K2SeO (P63mc)

K2SeO was derived from Li2SO (P63mc; itself made from LiO by substitution) by replacing S by Se, then replacing Li by K.

The geometry is from LDA (Quantum ESPRESSO, 45 Ry cutoff) under symmetry constraints. Single-point runs followed with the hybrid HSE06 (VASP) and TPSS (VASP). Values from the machine-learned potential SevenNet-l3i5 follow a separate relaxation.

Computing times, on virtual CPUs of a shared server
Method | k-points | One run
LDA (Quantum ESPRESSO) | 6×6×2 | 2.3 min on 2 CPUs
TPSS (VASP) | 6×6×2 | not given
HSE06 (VASP) | 4×4×1 | not given
SevenNet-l3i5 | n/a | under 1 s on 1 CPU
One run is the wall time to compute the 8-atom cell from scratch, at fixed geometry with those k-points, plus any analysis of its bands, orbitals and charges, which differs between methods.

A machine-learned potential finds that this structure, once disturbed, distorts and gains at least 12 meV per atom.

{"space_group": "P63mc (No. 186)", "abc_angstrom": [4.618, 4.618, 9.68], "angles": [90, 90, 120], "sites": [["K", "2a", 0, 0, 0.0317], ["K", "2b", 0.3333, 0.6667, 0.2088], ["O", "2b", 0.6667, 0.3333, 0.1588], ["Se", "2b", 0.6667, 0.3333, 0.3507]]}

At 0 K, local-orbital PBEsol in the program SIESTA finds no imaginary vibration at the zone centre, though SevenNet-l3i5 finds it unstable, with imaginary vibration at the zone centre (down to 65i cm⁻¹).

Property | Method and value
Band gap (eV) | LDA gives 0.80, HSE06 gives 2.26, TPSS gives 1.21
Formation energy (eV/atom) | LDA gives −1.134, SevenNet-l3i5 gives −0.956
Volume per atom (Å³) | LDA gives 22.35, SevenNet-l3i5 gives 26.10
Harmonic-mean electron mass (m_e) | LDA gives 0.679, TPSS gives 0.727
Harmonic-mean hole mass (m_e) | LDA gives 1.02, TPSS gives 1.10
Highest TO phonon at Γ (cm⁻¹) | SevenNet-l3i5 gives 649

In LDA the gap is direct; the valence edge is mainly Se p and O p.